Relaxed structures: CsAu

Hydrostatic pressure was applied to CsAu. The atoms and the lattice relaxed at each pressure.

CsAu (Pm-3m), relaxed in WC (ABINIT):
{"group": "Pm-3m", "cell": {"a": 4.147}, "sites": [["Au", "1b", 0.5, 0.5, 0.5], ["Cs", "1a", 0, 0, 0]]}

CsAu (Pm-3m), relaxed in rSCAN (GPAW):
{"group": "Pm-3m", "cell": {"a": 4.281}, "sites": [["Au", "1b", 0.5, 0.5, 0.5], ["Cs", "1a", 0, 0, 0]]}

CsAu (Pm-3m), relaxed in rev-vdW-DF2 (CP2K):
{"group": "Pm-3m", "cell": {"a": 4.299}, "sites": [["Au", "1b", 0.5, 0.5, 0.5], ["Cs", "1a", 0, 0, 0]]}

CsAu (Pm-3m), at 2 GPa, relaxed in PBEsol (VASP):
{"group": "Pm-3m", "cell": {"a": 4.032}, "sites": [["Au", "1b", 0.5, 0.5, 0.5], ["Cs", "1a", 0, 0, 0]]}

CsAu (Pm-3m), at 2 GPa, relaxed in rSCAN (GPAW):
{"group": "Pm-3m", "cell": {"a": 4.129}, "sites": [["Au", "1b", 0.5, 0.5, 0.5], ["Cs", "1a", 0, 0, 0]]}

CsAu (Pm-3m), at 2 GPa, relaxed in rev-vdW-DF2 (CP2K):
{"group": "Pm-3m", "cell": {"a": 4.14}, "sites": [["Au", "1b", 0.5, 0.5, 0.5], ["Cs", "1a", 0, 0, 0]]}

CsAu (Pm-3m), at 4 GPa, relaxed in PBEsol (VASP):
{"group": "Pm-3m", "cell": {"a": 3.942}, "sites": [["Au", "1b", 0.5, 0.5, 0.5], ["Cs", "1a", 0, 0, 0]]}

CsAu (Pm-3m), at 4 GPa, relaxed in rSCAN (GPAW):
{"group": "Pm-3m", "cell": {"a": 4.032}, "sites": [["Au", "1b", 0.5, 0.5, 0.5], ["Cs", "1a", 0, 0, 0]]}

CsAu (Pm-3m), at 4 GPa, relaxed in rev-vdW-DF2 (CP2K):
{"group": "Pm-3m", "cell": {"a": 4.039}, "sites": [["Au", "1b", 0.5, 0.5, 0.5], ["Cs", "1a", 0, 0, 0]]}

CsAu (Pm-3m), at 8 GPa, relaxed in PBEsol (VASP):
{"group": "Pm-3m", "cell": {"a": 3.822}, "sites": [["Au", "1b", 0.5, 0.5, 0.5], ["Cs", "1a", 0, 0, 0]]}

CsAu (Pm-3m), at 8 GPa, relaxed in WC (ABINIT):
{"group": "Pm-3m", "cell": {"a": 3.812}, "sites": [["Au", "1b", 0.5, 0.5, 0.5], ["Cs", "1a", 0, 0, 0]]}

CsAu (Pm-3m), at 8 GPa, relaxed in rSCAN (GPAW):
{"group": "Pm-3m", "cell": {"a": 3.902}, "sites": [["Au", "1b", 0.5, 0.5, 0.5], ["Cs", "1a", 0, 0, 0]]}

CsAu (Pm-3m), at 8 GPa, relaxed in rev-vdW-DF2 (CP2K):
{"group": "Pm-3m", "cell": {"a": 3.906}, "sites": [["Au", "1b", 0.5, 0.5, 0.5], ["Cs", "1a", 0, 0, 0]]}
